Relaxed structures: ZnS

One point defect at a time was put into ZnS: S vacancy (site 3 of 5); S vacancy (site 5 of 5); Zn vacancy (site 1 of 5). The perfect cell has 30 atoms. Its lattice was held, and the atoms relaxed.

ZnS (Cm), relaxed in PBE (SIESTA):
{"group": "Cm", "cell": {"a": 6.706, "b": 3.872, "c": 15.988, "beta": 98.04}, "sites": [["S", "2a", 0.084, 0, 0.2501], ["S", "2a", 0.1832, 0.5, 0.0498], ["S", "2a", 0.2171, 0, 0.6502], ["S", "2a", 0.4489, 0.5, 0.85], ["S", "2a", 0.4835, 0, 0.4499], ["Zn", "2a", 0.0338, 0.5, 0.5999], ["Zn", "2a", 0.1336, 0, 0.4], ["Zn", "2a", 0.234, 0.5, 0.1999], ["Zn", "2a", 0.2655, 0, 0.8002], ["Zn", "2a", 0.4998, 0.5, 0.9999]]}

A neutral S vacancy (site 3 of 5) in ZnS (Cm), 30-atom cell, relaxed in PBEsol (VASP):
29
Lattice="-5.6804 -3.2796 0 5.6804 -3.2796 0 1.8935 1.0932 15.4908" pbc="T T T"
Zn -0.02 -0.012 0.009
S -3.781 -2.183 0.766
S 0.012 -2.198 0.837
S 3.783 -2.17 0.837
Zn -3.702 -2.137 3.091
Zn 0.065 -2.219 3.2
Zn 3.792 -2.114 3.2
S 0.046 0.027 3.873
S 1.978 -3.294 4.041
S -1.863 -3.199 4.041
Zn 0.341 0.197 6.117
Zn 2.218 -3.573 6.446
Zn -1.985 -2.852 6.446
S -0.021 -4.272 6.976
S 1.97 -1.162 6.976
Zn -2.082 -1.202 8.812
Zn -0.094 -4.439 9.299
Zn 1.79 -1.141 9.299
S -0.19 -0.11 9.926
S 1.85 -3.363 9.998
S -1.987 -3.275 9.998
Zn -1.939 -3.265 12.339
Zn 1.883 -3.326 12.339
Zn -0.078 -0.045 12.283
S -3.858 -2.227 13.148
S -0.017 -2.213 13.135
S 3.756 -2.188 13.135
Zn 0.018 -2.187 15.476
Zn 3.795 -2.171 15.476

A neutral S vacancy (site 3 of 5) in ZnS (Cm), 30-atom cell, relaxed in PBE (SIESTA):
29
Lattice="-5.8077 -3.3531 0 5.8077 -3.3531 0 1.9359 1.1177 15.831" pbc="T T T"
Zn -0.015 -0.009 0.012
S -3.859 -2.228 0.78
S 0.017 -2.243 0.858
S 3.873 -2.217 0.858
Zn -3.77 -2.177 3.155
Zn 0.064 -2.267 3.277
Zn 3.877 -2.164 3.277
S 0.053 0.031 3.959
S 2.024 -3.368 4.139
S -1.905 -3.269 4.139
Zn 0.331 0.191 6.258
Zn 2.276 -3.678 6.605
Zn -2.047 -2.896 6.605
S -0.022 -4.37 7.126
S 2.012 -1.187 7.126
Zn -2.136 -1.234 8.988
Zn -0.093 -4.542 9.496
Zn 1.827 -1.163 9.496
S -0.201 -0.116 10.137
S 1.891 -3.437 10.208
S -2.031 -3.35 10.208
Zn 1.925 -3.403 12.606
Zn -1.984 -3.338 12.606
Zn -0.084 -0.049 12.551
S -3.946 -2.278 13.434
S -0.018 -2.264 13.421
S 3.838 -2.236 13.421
Zn 0.025 -2.235 15.817
Zn 3.884 -2.213 15.817

A neutral S vacancy (site 5 of 5) in ZnS (Cm), 30-atom cell, relaxed in PBEsol (VASP):
29
Lattice="-5.6804 -3.2796 0 5.6804 -3.2796 0 1.8935 1.0932 15.4908" pbc="T T T"
Zn -1.796 -3.217 0.006
Zn 1.996 -3.227 0.006
S -1.711 -5.456 0.654
S -3.73 -2.154 0.716
S 0.1 -2.034 0.654
Zn 3.877 -2.176 3.009
Zn 0.054 -2.114 3.009
Zn -3.754 -2.167 3.051
S -1.835 -3.257 3.819
S 1.942 -3.24 3.819
S 0.053 0.031 3.903
Zn -1.892 -3.294 6.164
Zn 1.882 -3.271 6.164
Zn 0.012 0.007 6.244
S -0.007 -4.354 7.031
S -1.911 -1.103 6.971
S 1.907 -1.109 7.031
Zn -1.991 -1.149 9.294
Zn -0.069 -4.341 9.393
Zn 1.886 -1.169 9.393
S -0.052 -0.03 10.062
S 1.854 -3.361 10.243
S -1.984 -3.273 10.243
Zn -0.346 -0.2 12.306
Zn 1.967 -3.708 12.643
Zn -2.227 -3.002 12.643
S 0.006 -2.285 13.176
S 3.705 -2.132 13.176
Zn -3.615 -2.087 15.007

A neutral S vacancy (site 5 of 5) in ZnS (Cm), 30-atom cell, relaxed in PBE (SIESTA):
29
Lattice="-5.8077 -3.3531 0 5.8077 -3.3531 0 1.9359 1.1177 15.831" pbc="T T T"
Zn -1.84 -3.287 -0.001
Zn 2.042 -3.303 -0.001
S -1.75 -5.576 0.66
S -3.814 -2.202 0.729
S 0.103 -2.08 0.66
Zn -3.839 -2.216 3.117
Zn 0.057 -2.16 3.07
Zn 3.966 -2.223 3.07
S -1.874 -3.33 3.897
S 1.987 -3.311 3.897
S 0.055 0.032 3.99
Zn -1.931 -3.37 6.297
Zn 1.924 -3.34 6.297
Zn 0.016 0.009 6.387
S -1.954 -1.128 7.119
S -0.005 -4.449 7.188
S 1.952 -1.132 7.188
Zn -2.047 -1.182 9.492
Zn -0.073 -4.437 9.608
Zn 1.929 -1.197 9.608
S -0.058 -0.033 10.279
S 1.896 -3.441 10.478
S -2.032 -3.343 10.478
Zn -0.35 -0.202 12.574
Zn 2.029 -3.819 12.941
Zn -2.293 -3.039 12.941
S 0.005 -2.336 13.461
S 3.787 -2.181 13.461
Zn -3.697 -2.135 15.332

A neutral Zn vacancy (site 1 of 5) in ZnS (Cm), 30-atom cell, spin-polarized, relaxed in PBEsol (VASP):
29
Lattice="-5.6804 -3.2796 0 5.6804 -3.2796 0 1.8935 1.0932 15.4908" pbc="T T T"
Zn -5.636 -3.254 0.065
Zn -1.935 -3.252 0.062
Zn 1.897 -3.329 0.062
S 0.002 -2.186 0.788
S 3.788 -2.184 0.788
S -3.784 -2.185 0.861
Zn -0.001 -2.189 3.156
Zn 3.784 -2.186 3.156
S 1.892 -3.344 3.822
S -1.95 -3.249 3.822
S 0.049 0.028 3.824
Zn -1.9 -3.282 6.104
Zn 1.888 -3.284 6.104
Zn -0.006 -0.003 6.105
S -0.005 -4.376 6.945
S -1.899 -1.097 6.948
S 1.888 -1.096 6.945
Zn -0.001 -4.372 9.269
Zn -1.893 -1.093 9.273
Zn 1.894 -1.094 9.269
S -1.894 -3.281 10.076
S 1.892 -3.28 10.076
S 0.001 0.001 10.075
Zn -1.888 -3.275 12.413
Zn 1.9 -3.277 12.413
Zn 0.005 0.003 12.413
S -3.78 -2.182 13.193
S 0.004 -2.182 13.191
S 3.793 -2.185 13.191
